Relaxed structures: Ta6CN2

One point defect at a time was put into Ta6CN2: N vacancy (site 1 of 2); C-on-N antisite (site 1 of 2); Ta vacancy. The perfect cell has 27 atoms. Its lattice was held, and the atoms relaxed.

A neutral N vacancy (site 1 of 2) in Ta6CN2 (P312), 27-atom cell, relaxed in PBEsol (VASP):
{"group": "R32", "cell": {"a": 9.179, "c": 14.712}, "sites": [["C", "9e", 0, 0.6657, 0.5], ["N", "6c", 0, 0, 0.1654], ["N", "9d", 0, 0.3338, 0], ["Ta", "18f", 0.1089, 0.8869, 0.0815], ["Ta", "18f", 0.11, 0.2215, 0.7501], ["Ta", "18f", 0.1102, 0.8874, 0.4157]]}

A neutral C-on-N antisite (site 1 of 2) in Ta6CN2 (P312), 27-atom cell, relaxed in PBEsol (VASP):
{"group": "R32", "cell": {"a": 9.179, "c": 14.712}, "sites": [["C", "3b", 0, 0, 0.5], ["C", "9e", 0, 0.6656, 0.5], ["N", "6c", 0, 0, 0.1666], ["N", "9d", 0, 0.333, 0], ["Ta", "18f", 0.108, 0.8868, 0.4151], ["Ta", "18f", 0.1089, 0.8881, 0.0817], ["Ta", "18f", 0.1104, 0.2209, 0.749]]}

A neutral Ta vacancy in Ta6CN2 (P312), 27-atom cell, relaxed in PBEsol (VASP):
26
Lattice="5.2994 0 4.9041 -2.6497 4.5894 4.9041 -2.6497 -4.5894 4.9041" pbc="T T T"
Ta -0.879 -1.527 3.69
Ta 1.817 0.047 3.655
Ta -0.895 1.593 3.667
N -2.637 -4.557 4.903
N 0.023 0.038 4.872
Ta 0.876 -1.582 6.091
Ta -1.803 -0.019 6.101
Ta 3.521 0.024 6.111
Ta -1.746 3.06 6.111
Ta -1.749 -3.034 6.16
Ta 0.844 1.454 6.23
N 0.056 -3.087 7.307
C -2.645 -1.499 7.354
C 2.636 -1.517 7.363
N -2.636 1.534 7.365
N 2.652 1.521 7.392
C -0.011 3.059 7.389
Ta 1.733 -3.041 8.593
Ta -3.505 -0.001 8.595
Ta 1.747 -0.013 8.634
Ta -0.888 1.501 8.628
Ta 1.759 3.05 8.623
N -0.008 -0.021 9.787
Ta 0.812 -1.554 10.963
Ta -1.757 -0.06 10.955
Ta 0.92 1.583 11.022
